Pb5Zn2Se2Te5 (R3m)

This crystal was built from Pb5Cd2Se2Te5 (R3m; itself made from PbTe by substitution) by replacing Cd by Zn.

The geometry is from r2SCAN (VASP, 450 eV cutoff) under symmetry constraints. Single-point runs followed with the hybrid HSE06 (VASP). Values from PBEsol (VASP) follow a separate relaxation.

Computing times, on virtual CPUs of a shared Intel Xeon server
Method | k-points | One run
r2SCAN (VASP) | 6×6×6 | 3 min on 16 CPUs
PBEsol (VASP) | 6×6×6 | 3.4 min on 6 CPUs
HSE06 (VASP) | 3×3×3 | 14 min on 16 CPUs
One run is the wall time to compute the 14-atom cell from scratch, at fixed geometry with those k-points, plus any analysis of its bands, orbitals and charges, which differs between methods.

A machine-learned potential finds that this structure, once disturbed, distorts and gains at least 70 meV per atom. Spin-orbit coupling is left out of the properties listed below, though the crystal holds Pb and Te.

Property | r2SCAN | HSE06 | PBEsol
Band gap (eV) | 0.36 | 0.61 | 0.00
Formation energy (eV/atom) | −0.454 | n/a | −0.326
Volume per atom (Å³) | 31.56 | n/a | 28.75
Harmonic-mean electron mass (m_e) | 0.221 | n/a | n/a
Harmonic-mean hole mass (m_e) | 1.07 | n/a | n/a

In r2SCAN the valence edge is mainly Te p, Se p and Pb s; the conduction edge is mainly Zn s and Pb p.

At 0 K, the machine-learned potential MACE-MPA-0 finds a vibration that is very soft or unstable.

The crystal is trigonal (R3m). Its primitive cell in extended XYZ format, in Å:
14
Lattice="2.1858 3.7859 0 -2.1858 3.7859 0 0 -2.524 26.6929" pbc="T T T"
Se 0 0 11.563
Se 0 5.048 3.666
Zn 0 5.048 21.238
Zn 0 2.524 13.722
Te 0 5.048 26.465
Te 0 0 22.174
Te 0 2.524 18.947
Te 0 5.048 14.628
Te 0 2.524 7.656
Pb 0 2.524 24.731
Pb 0 0 17.194
Pb 0 5.048 10.093
Pb 0 0 5.921
Pb 0 2.524 2.199

Zn has 3 Te at 2.68 to 2.69 Å.